Relaxed structures: YScCu

Films of YScCu were cut with (100) or (101) faces. Each has the bulk's composition, and bare surfaces. Indices refer to the conventional cell of the ordered crystal (P4/nmm). The in-plane lattice was held at the bulk's, and all atoms relaxed.

The (100) surface of YScCu (P4/nmm), 11.1 Å film, relaxed in r2SCAN:
15
Lattice="4.4912 0 0 0 6.7475 0 0 0 21.8542" pbc="T T F"
Sc 0 6.523 6.391
Y 2.246 2.527 6.705
Cu 2.246 5.208 6.787
Cu 0 1.504 8.493
Sc 2.246 0.051 8.703
Y 0 4.252 8.799
Sc 0 0.159 10.927
Y 2.246 2.633 10.927
Cu 2.246 5.364 10.927
Y 0 4.252 13.056
Sc 2.246 0.051 13.151
Cu 0 1.504 13.361
Y 2.246 2.527 15.149
Cu 2.246 5.208 15.067
Sc 0 6.523 15.463

The (100) surface of YScCu (P4/nmm), 11.1 Å film, relaxed in PBEsol:
15
Lattice="4.427 0 0 0 6.6813 0 0 0 21.8542" pbc="T T F"
Sc 0 6.479 6.439
Y 2.213 2.469 6.703
Cu 2.213 5.127 6.86
Cu 0 1.511 8.531
Sc 2.213 0.066 8.735
Y 0 4.221 8.808
Sc 0 0.158 10.927
Y 2.213 2.606 10.927
Cu 2.213 5.301 10.927
Y 0 4.221 13.046
Sc 2.213 0.066 13.119
Cu 0 1.511 13.324
Cu 2.213 5.127 14.994
Y 2.213 2.469 15.151
Sc 0 6.479 15.416

The (101) surface of YScCu (P4/nmm), 11.1 Å film, relaxed in r2SCAN:
18
Lattice="8.1055 0 0 0 4.4912 0 0 0 23.1359" pbc="T T F"
Sc 5.653 0 6.841
Y 0.784 0 6.861
Cu 7.004 2.246 7.578
Cu 3.247 0 8.041
Sc 4.447 2.246 8.716
Y 0.987 2.246 9.4
Y 6.511 0 10.145
Sc 3.166 0 10.604
Cu 4.427 2.246 11.405
Cu 0.655 0 11.731
Sc 1.916 2.246 12.531
Y 6.676 2.246 12.991
Y 4.095 0 13.736
Sc 0.635 0 14.42
Cu 1.835 2.246 15.095
Cu 6.184 0 15.558
Y 4.298 2.246 16.275
Sc 7.534 2.246 16.295

The (101) surface of YScCu (P4/nmm), 11.1 Å film, relaxed in PBEsol:
18
Lattice="8.0149 0 0 0 4.427 0 0 0 23.1359" pbc="T T F"
Y 0.663 0 6.922
Sc 5.49 0 6.869
Cu 6.86 2.213 7.647
Cu 3.116 0 8.076
Sc 4.361 2.213 8.754
Y 0.963 2.213 9.429
Y 6.41 0 10.144
Sc 3.114 0 10.621
Cu 4.4 2.213 11.415
Cu 0.625 0 11.721
Sc 1.911 2.213 12.515
Y 6.63 2.213 12.992
Y 4.063 0 13.707
Sc 0.664 0 14.382
Cu 1.909 2.213 15.06
Cu 6.18 0 15.489
Y 4.362 2.213 16.214
Sc 7.55 2.213 16.267
